Relaxed structures: Nb2AsP

In Nb2AsP, one P atom in 9 (site 2 of 2) was replaced by Sb or Pb. All runs used one cell of 36 atoms, in which the atoms and the lattice relaxed.

Nb2AsP (C2), relaxed in r2SCAN:
{"group": "C2", "cell": {"a": 4.809, "b": 11.627, "c": 7.585, "beta": 108.22}, "sites": [["As", "2b", 0, 0.1661, 0.5], ["As", "4c", 0.1692, 0.4168, 0.3344], ["Nb", "2a", 0, 0.5029, 0], ["Nb", "2b", 0, 0.7471, 0.5], ["Nb", "4c", 0.1674, 0.0012, 0.3249], ["Nb", "4c", 0.1747, 0.2491, 0.841], ["P", "2a", 0, 0.9182, 0], ["P", "4c", 0.1673, 0.6678, 0.8327]]}

Nb2AsP (C2), relaxed in PBEsol:
{"group": "C2", "cell": {"a": 4.785, "b": 11.441, "c": 7.549, "beta": 108.25}, "sites": [["As", "2b", 0, 0.1666, 0.5], ["As", "4c", 0.1692, 0.4171, 0.3344], ["Nb", "2a", 0, 0.5024, 0], ["Nb", "2b", 0, 0.7469, 0.5], ["Nb", "4c", 0.1672, 0.0005, 0.325], ["Nb", "4c", 0.1745, 0.249, 0.8409], ["P", "2a", 0, 0.9184, 0], ["P", "4c", 0.1673, 0.6683, 0.8326]]}

Nb2AsP (C2), relaxed in r2SCAN+rVV10:
{"group": "C2", "cell": {"a": 4.8, "b": 11.59, "c": 7.571, "beta": 108.22}, "sites": [["As", "2b", 0, 0.1662, 0.5], ["As", "4c", 0.1692, 0.4169, 0.3344], ["Nb", "2a", 0, 0.5028, 0], ["Nb", "2b", 0, 0.7471, 0.5], ["Nb", "4c", 0.1674, 0.0011, 0.3251], ["Nb", "4c", 0.1745, 0.2491, 0.8408], ["P", "2a", 0, 0.9182, 0], ["P", "4c", 0.1672, 0.6679, 0.8326]]}

Nb2AsP (C2), relaxed in HSE06:
{"group": "C2", "cell": {"a": 4.787, "b": 11.49, "c": 7.549, "beta": 108.18}, "sites": [["As", "2b", 0, 0.1663, 0.5], ["As", "4c", 0.1692, 0.417, 0.3343], ["Nb", "2a", 0, 0.5025, 0], ["Nb", "2b", 0, 0.7471, 0.5], ["Nb", "4c", 0.1675, 0.0007, 0.3252], ["Nb", "4c", 0.1745, 0.2492, 0.8408], ["P", "2a", 0, 0.9184, 0], ["P", "4c", 0.1673, 0.6681, 0.8328]]}

Nb2AsP (C2), relaxed in HISS+SOC:
{"group": "C2", "cell": {"a": 4.772, "b": 11.459, "c": 7.527, "beta": 108.21}, "sites": [["As", "2b", 0, 0.1663, 0.5], ["As", "4c", 0.1691, 0.4169, 0.3342], ["Nb", "2a", 0, 0.5026, 0], ["Nb", "2b", 0, 0.7472, 0.5], ["Nb", "4c", 0.1675, 0.0007, 0.3253], ["Nb", "4c", 0.1744, 0.2492, 0.8407], ["P", "2a", 0, 0.9184, 0], ["P", "4c", 0.1673, 0.668, 0.8328]]}

Sb substituting for P (site 2 of 2) in Nb2AsP (C2), 1 in 9, relaxed in r2SCAN:
36
Lattice="0.0029 -5.8227 -7.2638 -0.0059 5.8204 -7.262 7.2626 5.816 0.0024" pbc="T T T"
Nb 3.647 2.914 -13.366
Nb 7.234 5.799 -12.176
As 2.427 0.941 -12.079
Nb 1.187 2.905 -11.039
As 1.203 -1.92 -10.865
Nb 6.049 2.938 -10.894
As 3.619 3.859 -10.883
As 4.829 0.951 -9.701
As 7.249 6.795 -9.712
Nb 2.428 -0.004 -9.6
Nb 4.847 5.799 -9.62
P 3.597 -1.944 -8.468
Sb 1.196 3.828 -8.493
P 6.078 3.876 -8.483
Nb 1.19 -2.897 -8.423
Nb 3.734 2.882 -8.387
Nb 5.901 8.696 -8.427
P 0.013 -4.861 -7.274
Nb 0.009 -0.019 -7.276
Nb 4.85 -0.041 -7.256
P 2.442 0.96 -7.24
Nb 2.47 5.859 -7.217
P 4.849 6.754 -7.246
P 1.225 -1.936 -6.089
Nb 6.08 2.922 -6.108
P 6.06 9.662 -6.052
Nb 1.257 2.879 -5.986
P 3.644 3.868 -6.036
Nb 2.401 -0.02 -4.889
Nb 4.82 5.798 -4.894
As 7.242 6.772 -4.85
As 4.836 0.959 -4.831
Nb 3.627 2.945 -3.626
As 6.047 3.884 -3.631
As 2.421 0.974 -2.419
Nb 7.232 5.891 -2.412

Sb substituting for P (site 2 of 2) in Nb2AsP (C2), 1 in 9, relaxed in PBEsol:
36
Lattice="-0.0014 -5.7422 -7.2168 -0.0051 5.7438 -7.218 7.2198 5.7406 0.0026" pbc="T T T"
Nb 3.623 2.882 -13.279
Nb 7.19 5.73 -12.103
As 2.409 0.925 -12.003
Nb 1.177 2.873 -10.973
As 1.189 -1.891 -10.791
Nb 6.009 2.908 -10.825
As 3.592 3.806 -10.812
As 7.201 6.708 -9.655
As 4.798 0.938 -9.64
Nb 4.817 5.729 -9.561
Nb 2.409 0.008 -9.539
Nb 1.18 -2.853 -8.37
P 3.566 -1.915 -8.411
Sb 1.188 3.77 -8.439
P 6.042 3.827 -8.43
Nb 5.864 8.586 -8.377
Nb 3.714 2.851 -8.332
P 0.009 -4.798 -7.229
Nb 0.01 -0.009 -7.234
Nb 4.822 -0.034 -7.211
P 2.427 0.948 -7.192
Nb 2.456 5.782 -7.174
P 4.819 6.661 -7.2
P 1.217 -1.908 -6.053
Nb 6.043 2.89 -6.069
P 3.622 3.815 -5.996
P 6.026 9.53 -6.016
Nb 1.25 2.847 -5.946
Nb 2.386 -0.013 -4.857
Nb 4.794 5.728 -4.865
As 4.803 0.949 -4.8
As 7.197 6.681 -4.82
Nb 3.603 2.914 -3.599
As 6.009 3.831 -3.607
As 2.405 0.957 -2.403
Nb 7.189 5.818 -2.399

Sb substituting for P (site 2 of 2) in Nb2AsP (C2), 1 in 9, relaxed in r2SCAN+rVV10:
36
Lattice="0.0024 -5.8019 -7.2501 -0.0053 5.7998 -7.2485 7.2495 5.796 0.0023" pbc="T T T"
Nb 3.64 2.905 -13.339
Nb 7.222 5.78 -12.153
As 2.423 0.937 -12.056
Nb 1.184 2.895 -11.018
Nb 6.038 2.929 -10.874
As 3.611 3.844 -10.862
As 1.2 -1.913 -10.843
As 4.82 0.947 -9.683
As 7.235 6.771 -9.694
Nb 2.422 -0.001 -9.583
Nb 4.838 5.78 -9.603
P 3.589 -1.937 -8.452
Sb 1.194 3.813 -8.477
P 6.068 3.863 -8.467
Nb 1.188 -2.886 -8.408
Nb 3.728 2.873 -8.372
Nb 5.892 8.666 -8.414
P 0.013 -4.844 -7.261
Nb 0.009 -0.017 -7.263
Nb 4.842 -0.04 -7.243
P 2.438 0.957 -7.226
Nb 2.465 5.839 -7.203
P 4.841 6.729 -7.233
P 1.224 -1.929 -6.078
Nb 6.068 2.913 -6.096
Nb 1.254 2.871 -5.974
P 3.638 3.854 -6.025
P 6.05 9.627 -6.041
Nb 2.397 -0.018 -4.879
Nb 4.813 5.779 -4.885
As 4.827 0.957 -4.822
As 7.229 6.748 -4.841
Nb 3.62 2.937 -3.619
As 6.036 3.869 -3.624
As 2.417 0.969 -2.414
Nb 7.219 5.871 -2.408

Sb substituting for P (site 2 of 2) in Nb2AsP (C2), 1 in 9, relaxed in HSE06:
36
Lattice="0 -5.7655 -7.2243 -0.0049 5.7648 -7.2237 7.2247 5.762 0.0027" pbc="T T T"
Nb 3.626 2.89 -13.292
Nb 7.197 5.749 -12.112
As 2.413 0.93 -12.015
Nb 1.181 2.881 -10.975
As 1.193 -1.9 -10.804
Nb 6.015 2.915 -10.835
As 3.598 3.822 -10.824
As 7.209 6.729 -9.66
Nb 2.415 0.003 -9.553
As 4.802 0.942 -9.648
Nb 4.822 5.748 -9.57
Nb 1.181 -2.866 -8.377
P 3.573 -1.924 -8.42
Sb 1.189 3.789 -8.445
P 6.044 3.84 -8.436
Nb 5.873 8.617 -8.383
Nb 3.711 2.859 -8.344
P 0.009 -4.815 -7.235
Nb 0.008 -0.014 -7.238
Nb 4.825 -0.037 -7.219
P 2.428 0.948 -7.201
Nb 2.458 5.804 -7.18
P 4.823 6.687 -7.207
P 1.218 -1.918 -6.055
Nb 6.046 2.899 -6.074
Nb 1.248 2.855 -5.953
P 3.624 3.828 -6.005
P 6.029 9.568 -6.02
Nb 2.388 -0.015 -4.863
Nb 4.797 5.745 -4.869
As 4.808 0.952 -4.806
As 7.202 6.707 -4.825
Nb 3.607 2.923 -3.605
As 6.016 3.844 -3.61
As 2.409 0.965 -2.406
Nb 7.196 5.837 -2.4

Pb substituting for P (site 2 of 2) in Nb2AsP (C2), 1 in 9, relaxed in r2SCAN:
36
Lattice="-0.0254 -5.8177 -7.2771 -0.0309 5.8194 -7.2785 7.279 5.8151 0.0275" pbc="T T T"
Nb 3.608 2.918 -13.377
Nb 7.206 5.8 -12.183
As 2.393 0.939 -12.088
Nb 1.142 2.912 -11.105
As 1.16 -1.908 -10.867
Nb 6.02 2.945 -10.895
As 3.576 3.857 -10.881
As 4.797 0.953 -9.707
As 7.228 6.816 -9.71
Nb 2.397 0.003 -9.606
Nb 4.824 5.8 -9.623
P 3.557 -1.937 -8.467
Pb 1.169 3.808 -8.508
P 6.073 3.884 -8.48
Nb 1.16 -2.897 -8.436
Nb 3.754 2.887 -8.379
Nb 5.841 8.698 -8.43
P -0.006 -4.876 -7.298
Nb -0.012 -0.011 -7.296
Nb 4.838 -0.041 -7.256
P 2.423 0.976 -7.243
Nb 2.473 5.866 -7.207
P 4.84 6.749 -7.238
P 1.206 -1.927 -6.113
Nb 6.075 2.925 -6.102
P 6.061 9.654 -6.053
Nb 1.25 2.884 -5.956
P 3.632 3.868 -6.032
Nb 2.387 -0.019 -4.891
Nb 4.815 5.792 -4.888
As 4.826 0.959 -4.824
As 7.235 6.772 -4.842
Nb 3.617 2.949 -3.616
As 6.043 3.883 -3.619
As 2.409 0.956 -2.408
Nb 7.222 5.898 -2.412

Pb substituting for P (site 2 of 2) in Nb2AsP (C2), 1 in 9, relaxed in PBEsol:
36
Lattice="-0.0314 -5.7299 -7.238 -0.0364 5.7309 -7.2388 7.2395 5.7272 0.0335" pbc="T T T"
Nb 3.578 2.875 -13.299
Nb 7.156 5.717 -12.114
As 2.371 0.916 -12.019
Nb 1.125 2.872 -11.049
As 1.143 -1.88 -10.803
Nb 5.977 2.906 -10.832
As 3.545 3.793 -10.817
As 4.764 0.933 -9.652
As 7.177 6.709 -9.657
Nb 4.787 5.717 -9.567
Nb 2.373 0.014 -9.548
Pb 1.155 3.734 -8.462
Nb 1.147 -2.848 -8.39
P 3.528 -1.908 -8.415
P 6.037 3.824 -8.432
Nb 5.798 8.568 -8.382
Nb 3.732 2.848 -8.328
P -0.009 -4.808 -7.263
Nb -0.015 -0.001 -7.26
Nb 4.808 -0.036 -7.212
P 2.408 0.961 -7.198
Nb 2.454 5.776 -7.164
P 4.808 6.64 -7.193
P 1.198 -1.897 -6.083
Nb 6.039 2.884 -6.066
P 3.61 3.803 -5.993
P 6.025 9.503 -6.017
Nb 1.239 2.846 -5.918
Nb 2.37 -0.013 -4.859
Nb 4.786 5.706 -4.857
As 4.794 0.943 -4.794
As 7.19 6.664 -4.81
Nb 3.592 2.909 -3.59
As 6.006 3.816 -3.595
As 2.391 0.934 -2.39
Nb 7.18 5.811 -2.395

Pb substituting for P (site 2 of 2) in Nb2AsP (C2), 1 in 9, relaxed in r2SCAN+rVV10:
36
Lattice="-0.0315 -5.7929 -7.2644 -0.0365 5.7952 -7.2662 7.2666 5.7909 0.0331" pbc="T T T"
Nb 3.591 2.907 -13.349
Nb 7.185 5.776 -12.156
As 2.379 0.934 -12.065
Nb 1.131 2.903 -11.085
Nb 6 2.935 -10.871
As 3.561 3.841 -10.859
As 1.148 -1.9 -10.846
As 4.781 0.949 -9.687
As 7.208 6.787 -9.688
Nb 2.385 0.005 -9.589
Nb 4.807 5.776 -9.604
Pb 1.16 3.788 -8.492
P 6.057 3.868 -8.461
Nb 1.151 -2.883 -8.421
P 3.544 -1.928 -8.449
Nb 3.741 2.878 -8.363
Nb 5.825 8.664 -8.413
P -0.012 -4.857 -7.286
Nb -0.018 -0.009 -7.284
Nb 4.824 -0.039 -7.24
P 2.413 0.973 -7.229
Nb 2.461 5.839 -7.193
P 4.825 6.72 -7.222
P 1.199 -1.918 -6.102
Nb 6.059 2.914 -6.086
P 3.621 3.852 -6.018
P 6.046 9.614 -6.038
Nb 1.242 2.875 -5.944
Nb 2.379 -0.018 -4.879
Nb 4.803 5.768 -4.875
As 4.814 0.955 -4.812
As 7.219 6.742 -4.827
Nb 3.607 2.938 -3.606
As 6.029 3.866 -3.608
As 2.402 0.949 -2.401
Nb 7.208 5.871 -2.402

Pb substituting for P (site 2 of 2) in Nb2AsP (C2), 1 in 9, relaxed in HSE06:
36
Lattice="-0.0136 -5.7472 -7.2411 -0.0228 5.7544 -7.2469 7.2432 5.7451 0.0153" pbc="T T T"
Nb 3.607 2.888 -13.32
Nb 7.189 5.737 -12.137
As 2.399 0.93 -12.037
Nb 1.15 2.884 -11.054
Nb 6.002 2.912 -10.857
As 1.169 -1.885 -10.818
As 3.573 3.813 -10.838
As 4.791 0.942 -9.667
As 7.205 6.737 -9.676
Nb 2.398 0.011 -9.565
Nb 4.811 5.736 -9.588
Pb 1.173 3.76 -8.471
P 6.055 3.837 -8.45
Nb 1.166 -2.857 -8.401
P 3.554 -1.914 -8.43
Nb 3.742 2.858 -8.351
Nb 5.825 8.599 -8.404
P 0.008 -4.816 -7.262
Nb -0.001 -0.005 -7.262
Nb 4.826 -0.037 -7.229
P 2.424 0.965 -7.21
Nb 2.467 5.8 -7.18
P 4.822 6.67 -7.214
P 1.212 -1.904 -6.084
Nb 6.051 2.893 -6.083
P 3.623 3.82 -6.01
P 6.038 9.541 -6.037
Nb 1.246 2.855 -5.935
Nb 2.383 -0.015 -4.868
Nb 4.798 5.726 -4.874
As 4.811 0.949 -4.808
As 7.207 6.691 -4.829
Nb 3.602 2.917 -3.607
As 6.018 3.834 -3.612
As 2.402 0.945 -2.397
Nb 7.193 5.829 -2.411
